Relaxed structures: LaCN2Cl

Superlattices of LaCN2Cl and LaCN2Br were built with (010) interfaces. Each has n planes of Cl and then n of Br, and n was varied. Each stands free: its atoms and lattice relaxed, so the two kinds of layer share one in-plane lattice. The two pure crystals are given unstrained, in the same structure.

La2C2N4BrCl (Pm), 1 + 1 superlattice, relaxed in PBEsol (VASP):
{"group": "Pm", "cell": {"a": 5.341, "b": 4.003, "c": 7.602, "beta": 100.26}, "sites": [["Br", "1a", 0.26, 0, 0.046], ["C", "1a", 0.6518, 0, 0.6401], ["C", "1b", 0.3485, 0.5, 0.3615], ["Cl", "1b", 0.745, 0.5, 0.9565], ["La", "1a", 0.8224, 0, 0.2662], ["La", "1b", 0.1721, 0.5, 0.7284], ["N", "1a", 0.4294, 0, 0.658], ["N", "1a", 0.8773, 0, 0.6171], ["N", "1b", 0.1219, 0.5, 0.3815], ["N", "1b", 0.5717, 0.5, 0.3449]]}

La2C2N4BrCl (P-1), 2 + 2 superlattice, relaxed in PBEsol (VASP):
{"group": "P-1", "cell": {"a": 5.339, "b": 7.599, "c": 8.011, "alpha": 89.91, "beta": 90.0, "gamma": 79.68}, "sites": [["Br", "2i", 0.2602, 0.951, 0.1257], ["C", "2i", 0.3473, 0.6389, 0.3778], ["C", "2i", 0.3491, 0.6399, 0.8719], ["Cl", "2i", 0.255, 0.9589, 0.6239], ["La", "2i", 0.1747, 0.2645, 0.3777], ["La", "2i", 0.1759, 0.273, 0.8729], ["N", "2i", 0.1217, 0.6167, 0.3768], ["N", "2i", 0.1225, 0.619, 0.8728], ["N", "2i", 0.4277, 0.3438, 0.1284], ["N", "2i", 0.4302, 0.343, 0.6219]]}

LaCN2Br (P21/m), relaxed in r2SCAN (VASP):
{"group": "P2_1/m", "cell": {"a": 5.397, "b": 4.082, "c": 7.831, "beta": 99.86}, "sites": [["Br", "2e", 0.2593, 0.75, 0.0472], ["C", "2e", 0.3481, 0.25, 0.3632], ["La", "2e", 0.1771, 0.25, 0.7247], ["N", "2e", 0.125, 0.25, 0.3843], ["N", "2e", 0.4318, 0.75, 0.6531]]}

LaCN2Br (P21/m), relaxed in PBEsol (VASP):
{"group": "P2_1/m", "cell": {"a": 5.364, "b": 4.028, "c": 7.72, "beta": 100.16}, "sites": [["Br", "2e", 0.2597, 0.75, 0.0474], ["C", "2e", 0.3485, 0.25, 0.3626], ["La", "2e", 0.1755, 0.25, 0.7259], ["N", "2e", 0.123, 0.25, 0.3835], ["N", "2e", 0.4292, 0.75, 0.6538]]}
